Relaxed structures: SnGeO4

In SnGeO4, a fraction x of the Ge atoms was replaced by Si. Every composition used one cell of 12 atoms with 2 of these sites, and the atoms and the lattice relaxed.

SnGeO4 (Pmmm), relaxed in SCAN (VASP):
{"group": "Pmmm", "cell": {"a": 3.05, "b": 6.496, "c": 6.533}, "sites": [["Ge", "1a", 0, 0, 0], ["Ge", "1d", 0.5, 0, 0.5], ["O", "2o", 0.5, 0.1822, 0], ["O", "2p", 0.5, 0.2917, 0.5], ["O", "2q", 0, 0, 0.3076], ["O", "2r", 0, 0.5, 0.1962], ["Sn", "1f", 0.5, 0.5, 0], ["Sn", "1g", 0, 0.5, 0.5]]}

Sn2SiGeO8 (Pmmm), unstable to distortion according to a learned potential, relaxed in SCAN (VASP):
{"group": "Pmmm", "cell": {"a": 3.001, "b": 6.389, "c": 6.503}, "sites": [["Ge", "1a", 0, 0, 0], ["O", "2o", 0.5, 0.1827, 0], ["O", "2p", 0.5, 0.281, 0.5], ["O", "2q", 0, 0, 0.3168], ["O", "2r", 0, 0.5, 0.198], ["Si", "1d", 0.5, 0, 0.5], ["Sn", "1f", 0.5, 0.5, 0], ["Sn", "1g", 0, 0.5, 0.5]]}

SnSiO4 (Pmmm), unstable to distortion according to a learned potential, relaxed in SCAN (VASP):
{"group": "Pmmm", "cell": {"a": 2.944, "b": 6.337, "c": 6.446}, "sites": [["O", "2o", 0.5, 0.1745, 0], ["O", "2p", 0.5, 0.2795, 0.5], ["O", "2q", 0, 0, 0.3096], ["O", "2r", 0, 0.5, 0.1989], ["Si", "1a", 0, 0, 0], ["Si", "1d", 0.5, 0, 0.5], ["Sn", "1f", 0.5, 0.5, 0], ["Sn", "1g", 0, 0.5, 0.5]]}
